Relaxed structures: KBiNb2O6

Hydrostatic pressure was applied to KBiNb2O6. The atoms and the lattice relaxed at each pressure.

KBiNb2O6 (P4/mmm), unstable to distortion according to a learned potential, relaxed in PBE (GPAW):
{"group": "P4/mmm", "cell": {"a": 4.036, "c": 8.158}, "sites": [["Bi", "1a", 0, 0, 0], ["K", "1b", 0, 0, 0.5], ["Nb", "2h", 0.5, 0.5, 0.2559], ["O", "1c", 0.5, 0.5, 0], ["O", "1d", 0.5, 0.5, 0.5], ["O", "4i", 0, 0.5, 0.2466]]}

KBiNb2O6 (P4/mmm), at 2.5 GPa, relaxed in PBE (GPAW):
{"group": "P4/mmm", "cell": {"a": 4.018, "c": 8.119}, "sites": [["Bi", "1a", 0, 0, 0], ["K", "1b", 0, 0, 0.5], ["Nb", "2h", 0.5, 0.5, 0.2558], ["O", "1c", 0.5, 0.5, 0], ["O", "1d", 0.5, 0.5, 0.5], ["O", "4i", 0, 0.5, 0.2465]]}

KBiNb2O6 (P4/mmm), at 5 GPa, relaxed in PBE (GPAW):
{"group": "P4/mmm", "cell": {"a": 4.001, "c": 8.082}, "sites": [["Bi", "1a", 0, 0, 0], ["K", "1b", 0, 0, 0.5], ["Nb", "2h", 0.5, 0.5, 0.2558], ["O", "1c", 0.5, 0.5, 0], ["O", "1d", 0.5, 0.5, 0.5], ["O", "4i", 0, 0.5, 0.2465]]}

KBiNb2O6 (P4/mmm), at 10 GPa, relaxed in PBE (GPAW):
{"group": "P4/mmm", "cell": {"a": 3.97, "c": 8.015}, "sites": [["Bi", "1a", 0, 0, 0], ["K", "1b", 0, 0, 0.5], ["Nb", "2h", 0.5, 0.5, 0.2557], ["O", "1c", 0.5, 0.5, 0], ["O", "1d", 0.5, 0.5, 0.5], ["O", "4i", 0, 0.5, 0.2464]]}
